Computed properties of Pd2Au3In2Sn3 (P2/m)

The starting structure is that of Au3In2 (P-3m1), with half of the In replaced by Pd and half of the Au replaced by Sn in one ordered arrangement.

How was it computed?
We optimised the atoms and lattice with plane-wave PBEsol in VASP, keeping the symmetry. For comparison we relaxed it with the machine-learned potential PET-OMat-S.

Computing times, on virtual CPUs of a shared server
Method | k-points | One run
PBEsol (VASP) | 6×10×3 | 2.9 min on 4 CPUs
PET-OMat-S | n/a | under 1 s on 1 CPU
One run is the wall time to compute the 10-atom cell from scratch, at fixed geometry with those k-points, plus any analysis of its bands, orbitals and charges, which differs between methods.

A machine-learned potential finds that this structure, once disturbed, distorts and gains at least 77 meV per atom. The density of states is a broadened average over interpolated bands, and can be 20% or more from the value at the Fermi level itself.

Where are the atoms?
The crystal is monoclinic, P2/m (No. 10), with a = 6.105 Å, b = 3.281 Å, c = 10.473 Å, β = 100.7°. Its sites are Pd 2m (0.627, 0, 0.3129); In 2n (0.076, 1/2, 0.7864); Sn 2n (0.395, 1/2, 0.1191), 1h (1/2, 1/2, 1/2); Au 2m (0.138, 0, 0.4110), 1a (0, 0, 0).

What is known of its stability?
At 0 K, PET-OMat-S finds almost no stiffness against one strain.

What does the calculation predict?
Formation energy (eV/atom): PBEsol gives −0.182, PET-OMat-S gives −0.192
Volume per atom (Å³): PBEsol gives 20.62, PET-OMat-S gives 21.94
Density of states at E_F (states/eV per atom): PBEsol gives 0.40

It has no band gap in PBEsol.